Crystal record: TaFeRhZn (F-43m)

The starting structure is a calculated one from the Open Quantum Materials Database.

We optimised the atoms and lattice with plane-wave r2SCAN in VASP, keeping the symmetry. For comparison we relaxed it with PBEsol (VASP) and the machine-learned potential MACE-MPA-0.

Computing times, on virtual CPUs of a shared Intel Xeon server
Method | k-points | One run
r2SCAN (VASP) | 11×11×11 | not given
r2SCAN (GPAW) | 11×11×11 | 4.6 min on 4 CPUs
PBEsol (VASP) | 11×11×11 | not given
rMS-RPBEl (VASP) | 11×11×11 | not given
MACE-MPA-0 | n/a | under 1 s on 1 CPU
PBEsol+DMFT (w2dynamics) | 10×10×10 | not given
One run is the wall time to compute the 4-atom cell from scratch, at fixed geometry with those k-points, plus any analysis of its bands, orbitals and charges, which differs between methods. DMFT's k-points and times are for primitive cells, which can have fewer atoms, and one run covers its bands and all the iterations of its loop.

The properties listed below are for a state with no moment on Fe. The Fermi velocity is from interpolated bands, which at times puts it 10 to 20% too low. The density of states is a broadened average over interpolated bands, and can be 20% or more from the value at the Fermi level itself.

The crystal is cubic (F-43m). Its primitive cell in POSCAR format:
TaFeRhZn
1.0
0 3.0102 3.0102
3.0102 0 3.0102
3.0102 3.0102 0
Fe Zn Rh Ta
1 1 1 1
Direct
0.75 0.75 0.75
0.5 0.5 0.5
0.25 0.25 0.25
0 0 0

Property | r2SCAN | PBEsol | MACE-MPA-0
Formation energy (eV/atom) | −0.272 | −0.356 | −0.311
Volume per atom (Å³) | 13.64 | 13.43 | 14.04
Bulk modulus (GPa) | n/a | 240 | 223
Density of states at E_F (states/eV per atom) | 0.14 | 0.19 | n/a
Shear modulus (GPa) | n/a | 103 | 66
Debye temperature from elasticity (K) | n/a | 402 | 327
Highest phonon at Γ (cm⁻¹) | n/a | 243 | 216
Mean Fermi velocity (10⁵ m/s) | n/a | 3.1 | n/a

It has no band gap in r2SCAN, and the states at the Fermi level are mainly Fe d and Rh d. Dynamical mean-field theory (PBEsol+DMFT in w2dynamics; U = 6.6 eV and J = 0.82 eV on Fe d; U = 4.5 eV and J = 0.67 eV on Rh d) describes the paramagnet at 600 K. Such results depend on U and J. The paramagnet is a Fermi liquid. It has a mass enhancement of 1.4 and no large unscreened d moment.

At 0 K, PBEsol finds no imaginary vibration at the zone centre.